NbSn3Se8 (P-3m1)

NbSn3Se8 was derived from VSn3Se8 (P-3m1; itself made from SnSe2 by substitution) by replacing V by Nb.

VASP relaxed the cell in rev-vdW-DF2, with PBE PAW potentials (Se, Nb_sv, Sn_d), a 500 eV cutoff, Gaussian smearing of 0.1 eV. That geometry also served for the hybrid HSE06 (VASP) and r2SCAN+rVV10 (VASP).

Computing times, on virtual CPUs of a shared Intel Xeon server
Method | k-points | One run
rev-vdW-DF2 (VASP) | 10×10×2 | 2.9 min on 16 CPUs
r2SCAN+rVV10 (VASP) | 10×10×2 | 6.3 min on 4 CPUs
HSE06 (VASP) | 10×10×2 | 43 min on 16 CPUs
One run is the wall time to compute the 12-atom cell from scratch, at fixed geometry with those k-points, plus any analysis of its bands, orbitals and charges, which differs between methods. HSE06 (VASP) takes its exact exchange from every second k-point along each axis.

HSE06 tends to make a metal's bands too wide and its moments too large, so a GGA is often nearer to measurement. The density of states is a broadened average over interpolated bands, and can be 20% or more from the value at the Fermi level itself.

Formation energy (eV/atom): rev-vdW-DF2 gives −0.429
Volume per atom (Å³): rev-vdW-DF2 gives 25.13
Density of states within 0.4 eV of E_F (states/eV per atom): rev-vdW-DF2 gives 0.26, HSE06 gives 0.15, r2SCAN+rVV10 gives 0.21

It has no band gap in rev-vdW-DF2, and the states at the Fermi level are mainly Nb d and Se p. It has none in HSE06 either.

The crystal is trigonal (P-3m1). Its primitive cell in POSCAR format:
NbSn3Se8
1.0
-1.8842 3.2636 0
-1.8842 -3.2636 0
0 0 24.5204
Nb Se Sn
1 8 3
Direct
0 0 0.5
0.6667 0.3333 0.1883
0.3333 0.6667 0.0666
0.6667 0.3333 0.437
0.3333 0.6667 0.3214
0.6667 0.3333 0.6786
0.3333 0.6667 0.563
0.6667 0.3333 0.9334
0.3333 0.6667 0.8117
0 0 0
0 0 0.2548
0 0 0.7452